Relaxed structures: NbW2MoS8

A uniaxial stress strained NbW2MoS8 along [1-100]. Positive strain is tensile. The atoms and the rest of the lattice relaxed, so that the only stress is the imposed one.

NbW2MoS8 (P3m1), -2.4% uniaxial strain along [1-100], relaxed in r2SCAN+rVV10:
{"group": "Cm", "cell": {"a": 5.429, "b": 3.235, "c": 24.839, "beta": 90.0}, "sites": [["Mo", "2a", 0.3344, 0, 0.375], ["Nb", "2a", 0.1666, 0.5, 0.1253], ["S", "2a", 0.1695, 0.5, 0.3125], ["S", "2a", 0.1696, 0.5, 0.4374], ["S", "2a", 0.1696, 0.5, 0.8123], ["S", "2a", 0.1696, 0.5, 0.9376], ["S", "2a", 0.33, 0, 0.5621], ["S", "2a", 0.3301, 0, 0.6875], ["S", "2a", 0.3304, 0, 0.0606], ["S", "2a", 0.3304, 0, 0.1899], ["W", "2a", 0.1653, 0.5, 0.6248], ["W", "2a", 0.3344, 0, 0.875]]}

NbW2MoS8 (P3m1), -2.4% uniaxial strain along [1-100], relaxed in rVV10:
{"group": "Cm", "cell": {"a": 5.499, "b": 3.276, "c": 24.85, "beta": 90.01}, "sites": [["Mo", "2a", 0.3342, 0, 0.6249], ["Nb", "2a", 0.1668, 0.5, 0.8747], ["S", "2a", 0.1693, 0.5, 0.5616], ["S", "2a", 0.1693, 0.5, 0.6881], ["S", "2a", 0.1694, 0.5, 0.0617], ["S", "2a", 0.1695, 0.5, 0.1888], ["S", "2a", 0.3302, 0, 0.3117], ["S", "2a", 0.3303, 0, 0.4388], ["S", "2a", 0.3307, 0, 0.8093], ["S", "2a", 0.3307, 0, 0.9401], ["W", "2a", 0.1655, 0.5, 0.3752], ["W", "2a", 0.3342, 0, 0.1252]]}

NbW2MoS8 (P3m1), -1.2% uniaxial strain along [1-100], relaxed in r2SCAN+rVV10:
{"group": "Cm", "cell": {"a": 5.496, "b": 3.223, "c": 24.799, "beta": 90.0}, "sites": [["Mo", "2a", 0.3338, 0, 0.375], ["Nb", "2a", 0.1667, 0.5, 0.1253], ["S", "2a", 0.168, 0.5, 0.3126], ["S", "2a", 0.168, 0.5, 0.4373], ["S", "2a", 0.168, 0.5, 0.8124], ["S", "2a", 0.168, 0.5, 0.9375], ["S", "2a", 0.3318, 0, 0.5622], ["S", "2a", 0.3319, 0, 0.6874], ["S", "2a", 0.3319, 0, 0.0607], ["S", "2a", 0.332, 0, 0.1899], ["W", "2a", 0.1661, 0.5, 0.6248], ["W", "2a", 0.3338, 0, 0.8749]]}

NbW2MoS8 (P3m1), -1.2% uniaxial strain along [1-100], relaxed in rVV10:
{"group": "Cm", "cell": {"a": 5.567, "b": 3.264, "c": 24.807, "beta": 90.0}, "sites": [["Mo", "2a", 0.3336, 0, 0.6248], ["Nb", "2a", 0.1668, 0.5, 0.8747], ["S", "2a", 0.1678, 0.5, 0.5617], ["S", "2a", 0.1678, 0.5, 0.6881], ["S", "2a", 0.1679, 0.5, 0.0618], ["S", "2a", 0.1679, 0.5, 0.1887], ["S", "2a", 0.3321, 0, 0.3117], ["S", "2a", 0.3321, 0, 0.4387], ["S", "2a", 0.3321, 0, 0.8094], ["S", "2a", 0.3321, 0, 0.94], ["W", "2a", 0.1663, 0.5, 0.3752], ["W", "2a", 0.3337, 0, 0.1253]]}

NbW2MoS8 (P3m1), +1.2% uniaxial strain along [1-100], relaxed in r2SCAN+rVV10:
{"group": "Cm", "cell": {"a": 5.63, "b": 3.201, "c": 24.722, "beta": 90.0}, "sites": [["Mo", "2a", 0.1673, 0.5, 0.6249], ["Nb", "2a", 0.3331, 0, 0.8747], ["S", "2a", 0.165, 0.5, 0.3128], ["S", "2a", 0.1651, 0.5, 0.4377], ["S", "2a", 0.1651, 0.5, 0.8104], ["S", "2a", 0.1651, 0.5, 0.9391], ["S", "2a", 0.3347, 0, 0.5627], ["S", "2a", 0.3347, 0, 0.6871], ["S", "2a", 0.3349, 0, 0.0627], ["S", "2a", 0.3349, 0, 0.1875], ["W", "2a", 0.1675, 0.5, 0.1251], ["W", "2a", 0.3325, 0, 0.3752]]}

NbW2MoS8 (P3m1), +1.2% uniaxial strain along [1-100], relaxed in rVV10:
{"group": "Cm", "cell": {"a": 5.702, "b": 3.243, "c": 24.724, "beta": 90.0}, "sites": [["Mo", "2a", 0.1674, 0.5, 0.6247], ["Nb", "2a", 0.333, 0, 0.8747], ["S", "2a", 0.1649, 0.5, 0.312], ["S", "2a", 0.1649, 0.5, 0.4386], ["S", "2a", 0.165, 0.5, 0.8096], ["S", "2a", 0.1651, 0.5, 0.9399], ["S", "2a", 0.3348, 0, 0.5617], ["S", "2a", 0.3348, 0, 0.6878], ["S", "2a", 0.3351, 0, 0.0619], ["S", "2a", 0.3351, 0, 0.1885], ["W", "2a", 0.1676, 0.5, 0.1253], ["W", "2a", 0.3323, 0, 0.3753]]}

NbW2MoS8 (P3m1), +2.4% uniaxial strain along [1-100], relaxed in r2SCAN+rVV10:
{"group": "Cm", "cell": {"a": 5.696, "b": 3.192, "c": 24.682, "beta": 90.01}, "sites": [["Mo", "2a", 0.1681, 0.5, 0.6248], ["Nb", "2a", 0.3347, 0, 0.8747], ["S", "2a", 0.1629, 0.5, 0.3129], ["S", "2a", 0.163, 0.5, 0.4376], ["S", "2a", 0.1652, 0.5, 0.8105], ["S", "2a", 0.1654, 0.5, 0.939], ["S", "2a", 0.3352, 0, 0.0628], ["S", "2a", 0.3353, 0, 0.1875], ["S", "2a", 0.336, 0, 0.5627], ["S", "2a", 0.3361, 0, 0.687], ["W", "2a", 0.1672, 0.5, 0.1252], ["W", "2a", 0.331, 0, 0.3752]]}

NbW2MoS8 (P3m1), +2.4% uniaxial strain along [1-100], relaxed in rVV10:
{"group": "Cm", "cell": {"a": 5.77, "b": 3.233, "c": 24.677, "beta": 90.01}, "sites": [["Mo", "2a", 0.1683, 0.5, 0.6247], ["Nb", "2a", 0.3346, 0, 0.8747], ["S", "2a", 0.1625, 0.5, 0.312], ["S", "2a", 0.1626, 0.5, 0.4385], ["S", "2a", 0.1653, 0.5, 0.8097], ["S", "2a", 0.1654, 0.5, 0.9397], ["S", "2a", 0.3353, 0, 0.0621], ["S", "2a", 0.3354, 0, 0.1885], ["S", "2a", 0.3363, 0, 0.5618], ["S", "2a", 0.3364, 0, 0.6877], ["W", "2a", 0.1672, 0.5, 0.1253], ["W", "2a", 0.3307, 0, 0.3753]]}

NbW2MoS8 (P3m1), +2.4% uniaxial strain along [1-100], other dimensions held, relaxed in r2SCAN+rVV10:
{"group": "Cm", "cell": {"a": 5.696, "b": 3.212, "c": 24.762, "beta": 90.0}, "sites": [["Mo", "2a", 0.1677, 0.5, 0.3752], ["Nb", "2a", 0.3332, 0, 0.1253], ["S", "2a", 0.1644, 0.5, 0.1891], ["S", "2a", 0.1644, 0.5, 0.6868], ["S", "2a", 0.1644, 0.5, 0.0613], ["S", "2a", 0.1644, 0.5, 0.5628], ["S", "2a", 0.3354, 0, 0.3133], ["S", "2a", 0.3354, 0, 0.437], ["S", "2a", 0.3355, 0, 0.9368], ["S", "2a", 0.3355, 0, 0.8128], ["W", "2a", 0.1677, 0.5, 0.8748], ["W", "2a", 0.3322, 0, 0.6248]]}

NbW2MoS8 (P3m1), +2.4% uniaxial strain along [1-100], other dimensions held, relaxed in rVV10:
{"group": "Cm", "cell": {"a": 5.77, "b": 3.253, "c": 24.766, "beta": 90.0}, "sites": [["Mo", "2a", 0.1678, 0.5, 0.3753], ["Nb", "2a", 0.3331, 0, 0.1253], ["S", "2a", 0.1641, 0.5, 0.6876], ["S", "2a", 0.1641, 0.5, 0.5618], ["S", "2a", 0.1643, 0.5, 0.1899], ["S", "2a", 0.1643, 0.5, 0.0605], ["S", "2a", 0.3356, 0, 0.3126], ["S", "2a", 0.3356, 0, 0.4379], ["S", "2a", 0.3357, 0, 0.9377], ["S", "2a", 0.3357, 0, 0.8119], ["W", "2a", 0.1678, 0.5, 0.8748], ["W", "2a", 0.3319, 0, 0.6247]]}
